Relaxed structures: NbWMo

Hydrostatic pressure was applied to NbWMo. The atoms and the lattice relaxed at each pressure.

NbWMo (C2/m), relaxed in r2SCAN (VASP):
{"group": "C2/m", "cell": {"a": 9.606, "b": 4.523, "c": 5.563, "beta": 125.26}, "sites": [["Mo", "4i", 0.0031, 0.5, 0.2535], ["Nb", "4i", 0.1683, 0, 0.082], ["W", "4i", 0.1644, 0, 0.5772]]}

NbWMo (C2/m), relaxed in PBEsol (VASP):
{"group": "C2/m", "cell": {"a": 9.535, "b": 4.492, "c": 5.523, "beta": 125.25}, "sites": [["Mo", "4i", 0.0026, 0.5, 0.2532], ["Nb", "4i", 0.1679, 0, 0.0823], ["W", "4i", 0.1647, 0, 0.578]]}

NbWMo (C2/m), at 4 GPa, relaxed in r2SCAN (VASP):
{"group": "C2/m", "cell": {"a": 9.556, "b": 4.501, "c": 5.534, "beta": 125.25}, "sites": [["Mo", "4i", 0.0029, 0.5, 0.2532], ["Nb", "4i", 0.1681, 0, 0.082], ["W", "4i", 0.1645, 0, 0.5774]]}

NbWMo (C2/m), at 4 GPa, relaxed in PBEsol (VASP):
{"group": "C2/m", "cell": {"a": 9.488, "b": 4.47, "c": 5.495, "beta": 125.25}, "sites": [["Mo", "4i", 0.0024, 0.5, 0.2529], ["Nb", "4i", 0.1678, 0, 0.0822], ["W", "4i", 0.1649, 0, 0.5782]]}

NbWMo (C2/m), at 8 GPa, relaxed in r2SCAN (VASP):
{"group": "C2/m", "cell": {"a": 9.509, "b": 4.48, "c": 5.507, "beta": 125.24}, "sites": [["Mo", "4i", 0.0026, 0.5, 0.253], ["Nb", "4i", 0.168, 0, 0.0819], ["W", "4i", 0.1647, 0, 0.5776]]}

NbWMo (C2/m), at 8 GPa, relaxed in PBEsol (VASP):
{"group": "C2/m", "cell": {"a": 9.444, "b": 4.45, "c": 5.469, "beta": 125.26}, "sites": [["Mo", "4i", 0.0022, 0.5, 0.2527], ["Nb", "4i", 0.1677, 0, 0.0821], ["W", "4i", 0.165, 0, 0.5784]]}

NbWMo (C2/m), at 16 GPa, relaxed in r2SCAN (VASP):
{"group": "C2/m", "cell": {"a": 9.424, "b": 4.442, "c": 5.457, "beta": 125.23}, "sites": [["Mo", "4i", 0.0022, 0.5, 0.2526], ["Nb", "4i", 0.1677, 0, 0.0818], ["W", "4i", 0.1649, 0, 0.5781]]}

NbWMo (C2/m), at 16 GPa, relaxed in PBEsol (VASP):
{"group": "C2/m", "cell": {"a": 9.363, "b": 4.412, "c": 5.421, "beta": 125.28}, "sites": [["Mo", "4i", 0.0018, 0.5, 0.2523], ["Nb", "4i", 0.1674, 0, 0.0821], ["W", "4i", 0.1653, 0, 0.5788]]}
